Relaxed structures: MnTe2

Biaxial strain was applied to MnTe2 in the (0001) plane. Positive strain is tensile. The atoms and the rest of the lattice relaxed, so that the only stress is the imposed one.

MnTe2 (R-3m), -0.8% biaxial strain in the (0001) plane, spin-polarized, relaxed in rev-vdW-DF2 (VASP):
{"group": "R-3m", "cell": {"a": 3.736, "c": 37.394}, "sites": [["Mn", "6c", 0, 0, 0.082], ["Te", "6c", 0, 0, 0.2095], ["Te", "6c", 0, 0, 0.374]]}

MnTe2 (R-3m), -0.8% biaxial strain in the (0001) plane, spin-polarized, relaxed in r2SCAN+rVV10 (VASP):
{"group": "R-3m", "cell": {"a": 3.857, "c": 37.076}, "sites": [["Mn", "6c", 0, 0, 0.0818], ["Te", "6c", 0, 0, 0.2098], ["Te", "6c", 0, 0, 0.3736]]}

MnTe2 (R-3m), -1.6% biaxial strain in the (0001) plane, spin-polarized, relaxed in rev-vdW-DF2 (VASP):
{"group": "R-3m", "cell": {"a": 3.706, "c": 37.781}, "sites": [["Mn", "6c", 0, 0, 0.0822], ["Te", "6c", 0, 0, 0.2093], ["Te", "6c", 0, 0, 0.3743]]}

MnTe2 (R-3m), -1.6% biaxial strain in the (0001) plane, spin-polarized, relaxed in r2SCAN+rVV10 (VASP):
{"group": "R-3m", "cell": {"a": 3.825, "c": 37.368}, "sites": [["Mn", "6c", 0, 0, 0.0819], ["Te", "6c", 0, 0, 0.2096], ["Te", "6c", 0, 0, 0.3736]]}

MnTe2 (R-3m), -2.4% biaxial strain in the (0001) plane, spin-polarized, relaxed in rev-vdW-DF2 (VASP):
{"group": "R-3m", "cell": {"a": 3.676, "c": 38.259}, "sites": [["Mn", "6c", 0, 0, 0.0824], ["Te", "6c", 0, 0, 0.2092], ["Te", "6c", 0, 0, 0.3746]]}

MnTe2 (R-3m), -2.4% biaxial strain in the (0001) plane, spin-polarized, relaxed in r2SCAN+rVV10 (VASP):
{"group": "R-3m", "cell": {"a": 3.794, "c": 37.752}, "sites": [["Mn", "6c", 0, 0, 0.082], ["Te", "6c", 0, 0, 0.2094], ["Te", "6c", 0, 0, 0.3737]]}

MnTe2 (R-3m), -2.4% biaxial strain in the (0001) plane, other dimensions held, spin-polarized, relaxed in rev-vdW-DF2 (VASP):
{"group": "R-3m", "cell": {"a": 3.676, "c": 37.072}, "sites": [["Mn", "6c", 0, 0, 0.0821], ["Te", "6c", 0, 0, 0.2086], ["Te", "6c", 0, 0, 0.3734]]}

MnTe2 (R-3m), -2.4% biaxial strain in the (0001) plane, other dimensions held, spin-polarized, relaxed in r2SCAN+rVV10 (VASP):
{"group": "R-3m", "cell": {"a": 3.794, "c": 36.718}, "sites": [["Mn", "6c", 0, 0, 0.0819], ["Te", "6c", 0, 0, 0.2088], ["Te", "6c", 0, 0, 0.3727]]}
